Orthorhombic IrCu2Al3 from first principles

The starting structure is that of AlCu (Pm-3m), with 1/3 of the Cu replaced by Ir in one ordered arrangement.

Structure relaxed by PBEsol in the program VASP. Relaxed separately: the machine-learned potential PET-MAD-S 1.6.

Computing times, on virtual CPUs of a shared server
Method | k-points | One run
PBEsol (VASP) | 10×10×13 | not given
r2SCAN (GPAW) | 10×10×13 | 3.8 min on 8 CPUs
PET-MAD-S 1.6 | n/a | under 1 s on 1 CPU
One run is the wall time to compute the 6-atom cell from scratch, at fixed geometry with those k-points, plus any analysis of its bands, orbitals and charges, which differs between methods.

The density of states is a broadened average over interpolated bands, and can be 20% or more from the value at the Fermi level itself.

Property | PBEsol | PET-MAD-S 1.6
Formation energy (eV/atom) | −0.473 | −0.511
Volume per atom (Å³) | 13.07 | 13.11
Bulk modulus (GPa) | 168 | n/a
Density of states at E_F (states/eV per atom) | 0.24 | n/a
Shear modulus (GPa) | 67 | n/a
Debye temperature from elasticity (K) | 397 | n/a
Highest phonon at Γ (cm⁻¹) | 352 | 340

It has no band gap in PBEsol.

At 0 K, PBEsol finds no imaginary vibration at the zone centre, though PET-MAD-S 1.6 finds almost no stiffness against one strain.

Orthorhombic, Cmmm (No. 65), with a = 4.205 Å, b = 12.552 Å, c = 2.971 Å
Al 4i (0, 0.3304, 0), 2a (0, 0, 0)
Cu 4j (0, 0.1653, 1/2)
Ir 2c (0, 1/2, 1/2)